Computed properties of NaFe4BiO8 (R3m)

This crystal was modelled from NaTi4BiO8 (R3m; itself made from CaMn2O4 by substitution) by replacing Ti by Fe.

Method
Structure relaxed by PBE in the program VASP. Also run on that structure: LAK (VASP). Relaxed separately: the machine-learned potential SevenNet-0.

Computing times, on virtual CPUs of a shared server
Method | k-points | One run
PBE (VASP) | 7×7×7 | 3.5 min on 16 CPUs
LAK (VASP) | 7×7×7 | 26 min on 16 CPUs
SevenNet-0 | n/a | under 1 s on 1 CPU
One run is the wall time to compute the 14-atom cell from scratch, at fixed geometry with those k-points, plus any analysis of its bands, orbitals and charges, which differs between methods.

Spin-orbit coupling is left out of the properties listed below, though the crystal holds Bi. Bulk NaFe4BiO8 was computed with parallel spins. At its relaxed geometry under PBE, one antiparallel start ends about 140 meV per magnetic atom lower, so the moment, gap and stability given are not the ground state's.

Properties
Band gap (eV): PBE gives 0.08, LAK gives 0.05
Formation energy (eV/atom): PBE gives −1.162
Spin moment per atom (μB): PBE gives 1.00, LAK gives 1.42
Volume per atom (Å³): PBE gives 11.82, SevenNet-0 gives 12.48
Bulk modulus (GPa): SevenNet-0 gives 91

The PBE gap is so narrow that the bands may be crossed or inverted.

Stability
At 0 K, SevenNet-0 finds no imaginary vibration at the zone centre.

Structure
The crystal is trigonal (R3m). Its primitive cell in fractional coordinates:
a, b, c = 6.383, 6.383, 6.383 Å; α, β, γ = 55.69°, 55.69°, 55.69°
O 0.1606 0.633 0.633
O 0.633 0.1606 0.633
O 0.633 0.633 0.1606
O 0.6425 0.6425 0.6425
O 0.134 0.134 0.134
O 0.1187 0.1187 0.5601
O 0.1187 0.5601 0.1187
O 0.5601 0.1187 0.1187
Na 0.373 0.373 0.373
Fe 0.7613 0.7613 0.7613
Fe 0.3793 0.3793 0.8605
Fe 0.3793 0.8605 0.3793
Fe 0.8605 0.3793 0.3793
Bi 0.9962 0.9962 0.9962